Relaxed structures: TaRu3

In TaRu3, every Ru atom was replaced by Co, Ag or Ir. Each began in the structure of TaRu3, and the atoms and the lattice relaxed within its symmetry.

TaRu3 (Pm-3m), relaxed in PBE (CP2K):
{"group": "Pm-3m", "cell": {"a": 3.903}, "sites": [["Ru", "3c", 0, 0.5, 0.5], ["Ta", "1a", 0, 0, 0]]}

TaCo3 (Pm-3m), relaxed in LDA (Quantum ESPRESSO):
{"group": "Pm-3m", "cell": {"a": 3.549}, "sites": [["Co", "3c", 0, 0.5, 0.5], ["Ta", "1a", 0, 0, 0]]}

TaAg3 (Pm-3m), relaxed in PBEsol (VASP):
{"group": "Pm-3m", "cell": {"a": 4.093}, "sites": [["Ag", "3c", 0, 0.5, 0.5], ["Ta", "1a", 0, 0, 0]]}

TaAg3 (Pm-3m), relaxed in LDA (Quantum ESPRESSO):
{"group": "Pm-3m", "cell": {"a": 4.05}, "sites": [["Ag", "3c", 0, 0.5, 0.5], ["Ta", "1a", 0, 0, 0]]}

TaIr3 (Pm-3m), relaxed in PBE (CP2K):
{"group": "Pm-3m", "cell": {"a": 3.911}, "sites": [["Ir", "3c", 0, 0.5, 0.5], ["Ta", "1a", 0, 0, 0]]}

TaAg3 (Pm-3m), held on the lattice of TaRu3, relaxed in PBEsol (VASP):
{"group": "Pm-3m", "cell": {"a": 3.855}, "sites": [["Ag", "3c", 0, 0.5, 0.5], ["Ta", "1a", 0, 0, 0]]}

TaAg3 (Pm-3m), held on the lattice of TaRu3, relaxed in LDA (Quantum ESPRESSO):
{"group": "Pm-3m", "cell": {"a": 3.828}, "sites": [["Ag", "3c", 0, 0.5, 0.5], ["Ta", "1a", 0, 0, 0]]}

TaAg3 (Pm-3m), held on the lattice of TaRu3, relaxed in PBE (CP2K):
{"group": "Pm-3m", "cell": {"a": 3.903}, "sites": [["Ag", "3c", 0, 0.5, 0.5], ["Ta", "1a", 0, 0, 0]]}
